Relaxed structures: YCo3B2

Hydrostatic pressure was applied to YCo3B2. The atoms and the lattice relaxed at each pressure.

YCo3B2 (P6/mmm), relaxed in TM (VASP):
{"group": "P6/mmm", "cell": {"a": 4.967, "c": 2.977}, "sites": [["B", "2c", "1/3", "2/3", 0], ["Co", "3g", 0, 0.5, 0.5], ["Y", "1a", 0, 0, 0]]}

YCo3B2 (P6/mmm), relaxed in HSEsol (our DFT code):
{"group": "P6/mmm", "cell": {"a": 5.035, "c": 2.807}, "sites": [["B", "2c", "1/3", "2/3", 0], ["Co", "3g", 0, 0.5, 0.5], ["Y", "1a", 0, 0, 0]]}

YCo3B2 (P6/mmm), relaxed in LDA (SIESTA):
{"group": "P6/mmm", "cell": {"a": 4.895, "c": 2.982}, "sites": [["B", "2c", "1/3", "2/3", 0], ["Co", "3g", 0, 0.5, 0.5], ["Y", "1a", 0, 0, 0]]}

YCo3B2 (P6/mmm), at 5 GPa, relaxed in r2SCAN (our DFT code):
{"group": "P6/mmm", "cell": {"a": 4.966, "c": 2.932}, "sites": [["B", "2c", "1/3", "2/3", 0], ["Co", "3g", 0, 0.5, 0.5], ["Y", "1a", 0, 0, 0]]}

YCo3B2 (P6/mmm), at 5 GPa, relaxed in PBEsol (our DFT code):
{"group": "P6/mmm", "cell": {"a": 4.908, "c": 2.965}, "sites": [["B", "2c", "1/3", "2/3", 0], ["Co", "3g", 0, 0.5, 0.5], ["Y", "1a", 0, 0, 0]]}

YCo3B2 (P6/mmm), at 5 GPa, relaxed in TM (VASP):
{"group": "P6/mmm", "cell": {"a": 4.934, "c": 2.955}, "sites": [["B", "2c", "1/3", "2/3", 0], ["Co", "3g", 0, 0.5, 0.5], ["Y", "1a", 0, 0, 0]]}

YCo3B2 (P6/mmm), at 5 GPa, relaxed in HSE06 (our DFT code):
{"group": "P6/mmm", "cell": {"a": 5.038, "c": 2.808}, "sites": [["B", "2c", "1/3", "2/3", 0], ["Co", "3g", 0, 0.5, 0.5], ["Y", "1a", 0, 0, 0]]}

YCo3B2 (P6/mmm), at 5 GPa, relaxed in HSEsol (our DFT code):
{"group": "P6/mmm", "cell": {"a": 5.003, "c": 2.787}, "sites": [["B", "2c", "1/3", "2/3", 0], ["Co", "3g", 0, 0.5, 0.5], ["Y", "1a", 0, 0, 0]]}

YCo3B2 (P6/mmm), at 10 GPa, relaxed in r2SCAN (our DFT code):
{"group": "P6/mmm", "cell": {"a": 4.935, "c": 2.91}, "sites": [["B", "2c", "1/3", "2/3", 0], ["Co", "3g", 0, 0.5, 0.5], ["Y", "1a", 0, 0, 0]]}

YCo3B2 (P6/mmm), at 10 GPa, relaxed in PBEsol (our DFT code):
{"group": "P6/mmm", "cell": {"a": 4.878, "c": 2.943}, "sites": [["B", "2c", "1/3", "2/3", 0], ["Co", "3g", 0, 0.5, 0.5], ["Y", "1a", 0, 0, 0]]}

YCo3B2 (P6/mmm), at 10 GPa, relaxed in TM (VASP):
{"group": "P6/mmm", "cell": {"a": 4.904, "c": 2.934}, "sites": [["B", "2c", "1/3", "2/3", 0], ["Co", "3g", 0, 0.5, 0.5], ["Y", "1a", 0, 0, 0]]}

YCo3B2 (P6/mmm), at 10 GPa, relaxed in HSE06 (our DFT code):
{"group": "P6/mmm", "cell": {"a": 5.007, "c": 2.789}, "sites": [["B", "2c", "1/3", "2/3", 0], ["Co", "3g", 0, 0.5, 0.5], ["Y", "1a", 0, 0, 0]]}

YCo3B2 (P6/mmm), at 10 GPa, relaxed in HSEsol (our DFT code):
{"group": "P6/mmm", "cell": {"a": 4.973, "c": 2.77}, "sites": [["B", "2c", "1/3", "2/3", 0], ["Co", "3g", 0, 0.5, 0.5], ["Y", "1a", 0, 0, 0]]}

YCo3B2 (P6/mmm), at 15 GPa, relaxed in r2SCAN (our DFT code):
{"group": "P6/mmm", "cell": {"a": 4.907, "c": 2.89}, "sites": [["B", "2c", "1/3", "2/3", 0], ["Co", "3g", 0, 0.5, 0.5], ["Y", "1a", 0, 0, 0]]}

YCo3B2 (P6/mmm), at 15 GPa, relaxed in PBEsol (our DFT code):
{"group": "P6/mmm", "cell": {"a": 4.85, "c": 2.924}, "sites": [["B", "2c", "1/3", "2/3", 0], ["Co", "3g", 0, 0.5, 0.5], ["Y", "1a", 0, 0, 0]]}

YCo3B2 (P6/mmm), at 15 GPa, relaxed in TM (VASP):
{"group": "P6/mmm", "cell": {"a": 4.876, "c": 2.914}, "sites": [["B", "2c", "1/3", "2/3", 0], ["Co", "3g", 0, 0.5, 0.5], ["Y", "1a", 0, 0, 0]]}

YCo3B2 (P6/mmm), at 15 GPa, relaxed in HSE06 (our DFT code):
{"group": "P6/mmm", "cell": {"a": 4.978, "c": 2.771}, "sites": [["B", "2c", "1/3", "2/3", 0], ["Co", "3g", 0, 0.5, 0.5], ["Y", "1a", 0, 0, 0]]}

YCo3B2 (P6/mmm), at 15 GPa, relaxed in HSEsol (our DFT code):
{"group": "P6/mmm", "cell": {"a": 4.945, "c": 2.753}, "sites": [["B", "2c", "1/3", "2/3", 0], ["Co", "3g", 0, 0.5, 0.5], ["Y", "1a", 0, 0, 0]]}

YCo3B2 (P6/mmm), at 20 GPa, relaxed in r2SCAN (our DFT code):
{"group": "P6/mmm", "cell": {"a": 4.881, "c": 2.871}, "sites": [["B", "2c", "1/3", "2/3", 0], ["Co", "3g", 0, 0.5, 0.5], ["Y", "1a", 0, 0, 0]]}

YCo3B2 (P6/mmm), at 20 GPa, relaxed in PBEsol (our DFT code):
{"group": "P6/mmm", "cell": {"a": 4.824, "c": 2.906}, "sites": [["B", "2c", "1/3", "2/3", 0], ["Co", "3g", 0, 0.5, 0.5], ["Y", "1a", 0, 0, 0]]}

YCo3B2 (P6/mmm), at 20 GPa, relaxed in TM (VASP):
{"group": "P6/mmm", "cell": {"a": 4.85, "c": 2.896}, "sites": [["B", "2c", "1/3", "2/3", 0], ["Co", "3g", 0, 0.5, 0.5], ["Y", "1a", 0, 0, 0]]}

YCo3B2 (P6/mmm), at 20 GPa, relaxed in HSE06 (our DFT code):
{"group": "P6/mmm", "cell": {"a": 4.951, "c": 2.755}, "sites": [["B", "2c", "1/3", "2/3", 0], ["Co", "3g", 0, 0.5, 0.5], ["Y", "1a", 0, 0, 0]]}

YCo3B2 (P6/mmm), at 20 GPa, relaxed in HSEsol (our DFT code):
{"group": "P6/mmm", "cell": {"a": 4.92, "c": 2.737}, "sites": [["B", "2c", "1/3", "2/3", 0], ["Co", "3g", 0, 0.5, 0.5], ["Y", "1a", 0, 0, 0]]}

YCo3B2 (P6/mmm), at 20 GPa, relaxed in LDA (SIESTA):
{"group": "P6/mmm", "cell": {"a": 4.786, "c": 2.903}, "sites": [["B", "2c", "1/3", "2/3", 0], ["Co", "3g", 0, 0.5, 0.5], ["Y", "1a", 0, 0, 0]]}
